Computed properties of Zr3Si5Ge8 (Pmm2)

Zr3Si5Ge8 was modelled from Sn3Si5Ge8 (Pmm2; itself made from SiGe by substitution) by replacing Sn by Zr.

The geometry is from PBE (GPAW, 550 eV cutoff) under symmetry constraints. Single-point runs followed with r2SCAN (VASP). Values from the machine-learned potential PET-MAD-S 1.6 follow a separate relaxation.

Computing times, on virtual CPUs of a shared server
Method | k-points | One run
PBE (GPAW) | 8×4×3 | 2.5 min on 8 CPUs
r2SCAN (VASP) | 8×4×3 | not given
PET-MAD-S 1.6 | n/a | under 1 s on 1 CPU
One run is the wall time to compute the 16-atom cell from scratch, at fixed geometry with those k-points, plus any analysis of its bands, orbitals and charges, which differs between methods.

A machine-learned potential finds that this structure, once disturbed, distorts and gains at least 260 meV per atom. The density of states is a broadened average over interpolated bands, and can be 20% or more from the value at the Fermi level itself.

data_Zr3Si5Ge8
_symmetry_space_group_name_H-M 'Pmm2'
_symmetry_Int_Tables_number 25
_cell_length_a 3.861
_cell_length_b 7.869
_cell_length_c 12.587
_cell_angle_alpha 90
_cell_angle_beta 90
_cell_angle_gamma 90
loop_
_atom_site_label
_atom_site_fract_x
_atom_site_fract_y
_atom_site_fract_z
Si1 0.5 0 0.7296
Si2 0 0.2551 0.5083
Si3 0.5 0 0.2975
Si4 0.5 0.5 0.7431
Ge1 0.5 0.241 0.8471
Ge2 0 0 0.6142
Ge3 0.5 0.2744 0.3931
Ge4 0 0 0.1823
Ge5 0 0.5 0.0814
Ge6 0 0.5 0.626
Zr1 0 0.1947 0.0016
Zr2 0.5 0.5 0.2257

At 0 K, PET-MAD-S 1.6 finds it unstable, with imaginary vibration at the zone centre (down to 65i cm⁻¹). In PBE it is unstable against its elements.

Method | Formation energy (eV/atom) | Volume per atom (Å³) | Density of states within 0.4 eV of E_F (states/eV per atom)
PBE | 0.218 | 23.90 | 0.54
PET-MAD-S 1.6 | 0.184 | 23.77 | n/a
r2SCAN | n/a | n/a | 0.47

It has no band gap in PBE.